Monoclinic MnFeV3O10 from first principles

The starting structure is that of V4HgO10 (C2/m), with Hg replaced by Mn, and the V on one of its sites replaced by Fe.

Method
VASP relaxed the atoms and the lattice in PBE+U, with PBE PAW potentials (O, V_pv, Mn_pv, Fe_pv), a 520 eV cutoff, Gaussian smearing of 0.05 eV, U = 3.25 eV on V d, U = 3.9 eV on Mn d, U = 5.3 eV on Fe d and 6×2×6 k-points along the computed cell's own vectors. r2SCAN was run once at that geometry, with no U, from the same starting spins. The spins are collinear and spin–orbit coupling is left out, so no moment has an orbital part. An atom's moment is the part within a sphere round it, so the atoms' moments needn't add up to the cell's. In a test, such moments on V to Ni lay typically 0.2 to 0.4 μB from measured ordered moments. In a test, a search of spin orders like the one below ended with antiparallel spins for three in four known antiferromagnets, and with parallel ones for seven in eight ferromagnets.

Computing times, on virtual CPUs of a shared Intel Xeon server
Method | k-points | Work | Runs | Total CPU time
PBE+U (VASP) | 6×2×6 | 1 cell of 30 atoms, relaxed | 6 | 9.7 h
r2SCAN (VASP) | 6×2×6 | 1 cell of 30 atoms, fixed geometry | 1 | 3.3 h
A total includes any relaxation, mostly from another method's geometry, and further runs for band edges, spin states, other properties or references, whose cells and meshes can differ.

A machine-learned potential finds that the relaxed structure, once disturbed, distorts and gains about 6 meV per atom or more. The atoms moved far, or the cell changed much in shape, as it relaxed. So its bonds may not be those of the starting structure. The PBE+U formation energy is against the pure elements, each relaxed by the same method but with no U on V, Mn or Fe. It includes the fitted corrections of Wang et al. (2021) that the Materials Project uses: −0.687 eV for each O, −1.700 eV for each V, −1.668 eV for each Mn and −2.256 eV for each Fe. In a test on known compounds, such values lay typically 0.05 eV per atom from measured enthalpies, and over 0.18 in one case of ten. It doesn't show whether the crystal is stable against other compounds.

Structure
The crystal is monoclinic (C2/m). Its 30-atom cell in POSCAR format:
MnFeV3O10
1.0
0 3.6145 0
0.466 0 10.0444
10.2138 -1.8072 0.9405
O V Mn Fe
20 6 2 2
Direct
0.8314 0.6546 0.6629
0.2296 0.7436 0.4592
0.2855 0.4256 0.571
0.3469 0.1215 0.6939
0.6531 0.8785 0.3061
0.1686 0.3454 0.3372
0.4752 0.1261 0.9504
0.0778 0.0447 0.1556
0.3892 0.8216 0.7785
0.9039 0.3813 0.8078
0.2127 0.1014 0.4253
0.7873 0.8986 0.5747
0.9635 0.664 0.9269
0.0365 0.336 0.0731
0.6108 0.1784 0.2215
0.7704 0.2564 0.5408
0.7145 0.5744 0.429
0.0961 0.6187 0.1922
0.5248 0.8739 0.0496
0.9222 0.9553 0.8444
0.5814 0.9849 0.1628
0.2574 0.2253 0.5149
0.4186 0.0151 0.8372
0.7426 0.7747 0.4851
0.1074 0.2323 0.2148
0.8926 0.7677 0.7852
0.4488 0.3359 0.8976
0.5512 0.6641 0.1024
0.1856 0.5462 0.3713
0.8144 0.4538 0.6287

Spin moments in μB, in the same order of atoms:
PBE+U: −0.02 0.04 −0.12 0.00 0.00 0.02 −0.02 0.00 0.00 −0.14 −0.01 0.01 0.02 −0.02 0.00 −0.04 0.12 0.14 0.02 0.00 −0.08 −0.01 0.08 0.01 0.10 −0.10 4.56 −4.56 4.27 −4.27
r2SCAN: −0.03 0.06 −0.17 0.00 0.00 0.03 −0.02 0.00 0.00 −0.16 −0.01 0.01 0.02 −0.02 0.00 −0.06 0.17 0.16 0.02 0.00 −0.10 0.02 0.10 −0.02 0.12 −0.12 4.43 −4.43 4.05 −4.05

Results
Net spin moment of the 30-atom cell: PBE+U gives 0.00 μB, r2SCAN gives 0.00 μB
Formation energy: PBE+U gives −2.126 eV/atom
Volume: PBE+U gives 12.31 Å³ per atom

In PBE+U the state given has antiparallel spins that cancel, and a gap at the computed k-points. Its spins started with sizes of 5 μB on Mn and 5 μB on Fe. The crystal was first relaxed from a start with parallel spins, and two other patterns of signs were then tried at that geometry. The lower lay 54 meV per atom of Fe or Mn below the first state, so it was relaxed in its turn and is the one given. The first had parallel spins, with a net moment of 20.00 μB for this cell. An order that wasn't tried may lie lower. The relaxation kept the symmetry of the atoms and their starting spins. Any distortions of under 0.02 Å were then averaged out.